Crystal record: Hf3Mo3C4Si2 (P-3m1)

Hf3Mo3C4Si2 was modelled from Ti3Mo3C4Si2 (P-3m1; itself made from Ta3AlC2 by substitution) by replacing Ti by Hf.

How was it computed?
Structure relaxed by PBE in the program VASP. Relaxed separately: the machine-learned potential SevenNet-l3i5.

Computing times, on virtual CPUs of a shared server
Method | k-points | One run
PBE (VASP) | 12×12×2 | 4.3 min on 2 CPUs
r2SCAN+rVV10 (VASP) | 12×12×2 | 10 min on 4 CPUs
SevenNet-l3i5 | n/a | under 1 s on 1 CPU
One run is the wall time to compute the 12-atom cell from scratch, at fixed geometry with those k-points, plus any analysis of its bands, orbitals and charges, which differs between methods.

The density of states is a broadened average over interpolated bands, and can be 20% or more from the value at the Fermi level itself. The formation energy's elemental references include diamond-cubic C.

Where are the atoms?
data_Hf3Mo3C4Si2
_symmetry_space_group_name_H-M 'P-3m1'
_symmetry_Int_Tables_number 164
_cell_length_a 3.197
_cell_length_b 3.197
_cell_length_c 17.828
_cell_angle_alpha 90
_cell_angle_beta 90
_cell_angle_gamma 120
loop_
_atom_site_label
_atom_site_fract_x
_atom_site_fract_y
_atom_site_fract_z
C1 0.6667 0.3333 0.4227
C2 0.6667 0.3333 0.0694
Si1 0 0 0.2563
Hf1 0.3333 0.6667 0.1384
Hf2 0 0 0.5
Mo1 0.3333 0.6667 0.3581
Mo2 0 0 0

What does the calculation predict?
Formation energy (eV/atom): PBE gives −0.511, SevenNet-l3i5 gives −0.509
Volume per atom (Å³): PBE gives 13.15, SevenNet-l3i5 gives 13.24
Bulk modulus (GPa): SevenNet-l3i5 gives 210
Density of states within 0.4 eV of E_F (states/eV per atom): PBE gives 0.46

It has no band gap in PBE, and the states at the Fermi level are mainly Mo d.

What is known of its stability?
At 0 K, SevenNet-l3i5 finds it unstable, with imaginary vibration in a supercell of 48 atoms (down to 68i cm⁻¹).